Relaxed structures: BeCdGe2P4

In BeCdGe2P4, every Cd atom was replaced by Sn, Hg or Pb. Each began in the structure of BeCdGe2P4, and the atoms and the lattice relaxed within its symmetry.

BeCdGe2P4 (I-4), relaxed in MS0 (VASP):
{"group": "I-4", "cell": {"a": 5.435, "c": 10.707}, "sites": [["Be", "2a", 0, 0, 0], ["Cd", "2d", 0, 0.5, 0.75], ["Ge", "2b", 0, 0, 0.5], ["Ge", "2c", 0, 0.5, 0.25], ["P", "8g", 0.2242, 0.2546, 0.1147]]}

BeCdGe2P4 (I-4), relaxed in HISS (our DFT code):
{"group": "I-4", "cell": {"a": 5.416, "c": 10.674}, "sites": [["Be", "2a", 0, 0, 0], ["Cd", "2d", 0, 0.5, 0.75], ["Ge", "2b", 0, 0, 0.5], ["Ge", "2c", 0, 0.5, 0.25], ["P", "8g", 0.2252, 0.2557, 0.1148]]}

BeSnGe2P4 (I-4), unstable to distortion according to a learned potential, relaxed in PBEsol (our DFT code) (doubtful: two programs disagree under PBEsol):
{"group": "I-4", "cell": {"a": 5.564, "c": 10.524}, "sites": [["Be", "2a", 0, 0, 0], ["Ge", "2b", 0, 0, 0.5], ["Ge", "2c", 0, 0.5, 0.25], ["P", "8g", 0.2096, 0.243, 0.1115], ["Sn", "2d", 0, 0.5, 0.75]]}

BeSnGe2P4 (I-4), unstable to distortion according to a learned potential, relaxed in MS0 (VASP):
{"group": "I-4", "cell": {"a": 5.624, "c": 10.466}, "sites": [["Be", "2a", 0, 0, 0], ["Ge", "2b", 0, 0, 0.5], ["Ge", "2c", 0, 0.5, 0.25], ["P", "8g", 0.2061, 0.2419, 0.1146], ["Sn", "2d", 0, 0.5, 0.75]]}

BeSnGe2P4 (I-4), unstable to distortion according to a learned potential, relaxed in HSE06 (our DFT code):
{"group": "I-4", "cell": {"a": 5.697, "c": 10.106}, "sites": [["Be", "2a", 0, 0, 0], ["Ge", "2b", 0, 0, 0.5], ["Ge", "2c", 0, 0.5, 0.25], ["P", "8g", 0.2086, 0.2407, 0.1139], ["Sn", "2d", 0, 0.5, 0.75]]}

BeSnGe2P4 (I-4), unstable to distortion according to a learned potential, relaxed in HISS (our DFT code):
{"group": "I-4", "cell": {"a": 5.656, "c": 10.084}, "sites": [["Be", "2a", 0, 0, 0], ["Ge", "2b", 0, 0, 0.5], ["Ge", "2c", 0, 0.5, 0.25], ["P", "8g", 0.2099, 0.241, 0.1148], ["Sn", "2d", 0, 0.5, 0.75]]}

BeHgGe2P4 (I-4), relaxed in PBEsol (our DFT code):
{"group": "I-4", "cell": {"a": 5.405, "c": 10.709}, "sites": [["Be", "2a", 0, 0, 0], ["Ge", "2b", 0, 0, 0.5], ["Ge", "2c", 0, 0.5, 0.25], ["Hg", "2d", 0, 0.5, 0.75], ["P", "8g", 0.2241, 0.25, 0.1145]]}

BeHgGe2P4 (I-4), relaxed in MS0 (VASP):
{"group": "I-4", "cell": {"a": 5.417, "c": 10.698}, "sites": [["Be", "2a", 0, 0, 0], ["Ge", "2b", 0, 0, 0.5], ["Ge", "2c", 0, 0.5, 0.25], ["Hg", "2d", 0, 0.5, 0.75], ["P", "8g", 0.2246, 0.2533, 0.115]]}

BeHgGe2P4 (I-4), relaxed in HSE06 (our DFT code):
{"group": "I-4", "cell": {"a": 5.427, "c": 10.73}, "sites": [["Be", "2a", 0, 0, 0], ["Ge", "2b", 0, 0, 0.5], ["Ge", "2c", 0, 0.5, 0.25], ["Hg", "2d", 0, 0.5, 0.75], ["P", "8g", 0.2245, 0.2528, 0.1146]]}

BeHgGe2P4 (I-4), relaxed in HISS (our DFT code):
{"group": "I-4", "cell": {"a": 5.403, "c": 10.669}, "sites": [["Be", "2a", 0, 0, 0], ["Ge", "2b", 0, 0, 0.5], ["Ge", "2c", 0, 0.5, 0.25], ["Hg", "2d", 0, 0.5, 0.75], ["P", "8g", 0.2255, 0.2545, 0.115]]}

BePbGe2P4 (I-4), unstable to distortion according to a learned potential, relaxed in PBEsol (our DFT code):
{"group": "I-4", "cell": {"a": 5.649, "c": 10.568}, "sites": [["Be", "2a", 0, 0, 0], ["Ge", "2b", 0, 0, 0.5], ["Ge", "2c", 0, 0.5, 0.25], ["P", "8g", 0.2003, 0.2622, 0.1058], ["Pb", "2d", 0, 0.5, 0.75]]}

BePbGe2P4 (I-4), unstable to distortion according to a learned potential, relaxed in MS0 (VASP):
{"group": "I-4", "cell": {"a": 5.653, "c": 10.742}, "sites": [["Be", "2a", 0, 0, 0], ["Ge", "2b", 0, 0, 0.5], ["Ge", "2c", 0, 0.5, 0.25], ["P", "8g", 0.2005, 0.2672, 0.1071], ["Pb", "2d", 0, 0.5, 0.75]]}

BePbGe2P4 (I-4), unstable to distortion according to a learned potential, relaxed in HSE06 (our DFT code):
{"group": "I-4", "cell": {"a": 5.661, "c": 10.698}, "sites": [["Be", "2a", 0, 0, 0], ["Ge", "2b", 0, 0, 0.5], ["Ge", "2c", 0, 0.5, 0.25], ["P", "8g", 0.2022, 0.2683, 0.1062], ["Pb", "2d", 0, 0.5, 0.75]]}

BePbGe2P4 (I-4), unstable to distortion according to a learned potential, relaxed in HISS (our DFT code):
{"group": "I-4", "cell": {"a": 5.625, "c": 10.67}, "sites": [["Be", "2a", 0, 0, 0], ["Ge", "2b", 0, 0, 0.5], ["Ge", "2c", 0, 0.5, 0.25], ["P", "8g", 0.205, 0.2726, 0.1063], ["Pb", "2d", 0, 0.5, 0.75]]}

BePbGe2P4 (I-4), held on the lattice of BeCdGe2P4, relaxed in r2SCAN (our DFT code):
{"group": "I-4", "cell": {"a": 5.443, "c": 10.739}, "sites": [["Be", "2a", 0, 0, 0], ["Ge", "2b", 0, 0, 0.5], ["Ge", "2c", 0, 0.5, 0.25], ["P", "8g", 0.2014, 0.2654, 0.1054], ["Pb", "2d", 0, 0.5, 0.75]]}

BePbGe2P4 (I-4), held on the lattice of BeCdGe2P4, relaxed in PBEsol (our DFT code):
{"group": "I-4", "cell": {"a": 5.411, "c": 10.706}, "sites": [["Be", "2a", 0, 0, 0], ["Ge", "2b", 0, 0, 0.5], ["Ge", "2c", 0, 0.5, 0.25], ["P", "8g", 0.2008, 0.262, 0.105], ["Pb", "2d", 0, 0.5, 0.75]]}

BePbGe2P4 (I-4), held on the lattice of BeCdGe2P4, relaxed in MS0 (VASP):
{"group": "I-4", "cell": {"a": 5.435, "c": 10.707}, "sites": [["Be", "2a", 0, 0, 0], ["Ge", "2b", 0, 0, 0.5], ["Ge", "2c", 0, 0.5, 0.25], ["P", "8g", 0.2015, 0.2674, 0.1055], ["Pb", "2d", 0, 0.5, 0.75]]}

BePbGe2P4 (I-4), held on the lattice of BeCdGe2P4, relaxed in HSE06 (our DFT code):
{"group": "I-4", "cell": {"a": 5.439, "c": 10.733}, "sites": [["Be", "2a", 0, 0, 0], ["Ge", "2b", 0, 0, 0.5], ["Ge", "2c", 0, 0.5, 0.25], ["P", "8g", 0.2021, 0.2671, 0.105], ["Pb", "2d", 0, 0.5, 0.75]]}

BePbGe2P4 (I-4), held on the lattice of BeCdGe2P4, relaxed in HISS (our DFT code):
{"group": "I-4", "cell": {"a": 5.416, "c": 10.675}, "sites": [["Be", "2a", 0, 0, 0], ["Ge", "2b", 0, 0, 0.5], ["Ge", "2c", 0, 0.5, 0.25], ["P", "8g", 0.204, 0.2697, 0.1054], ["Pb", "2d", 0, 0.5, 0.75]]}
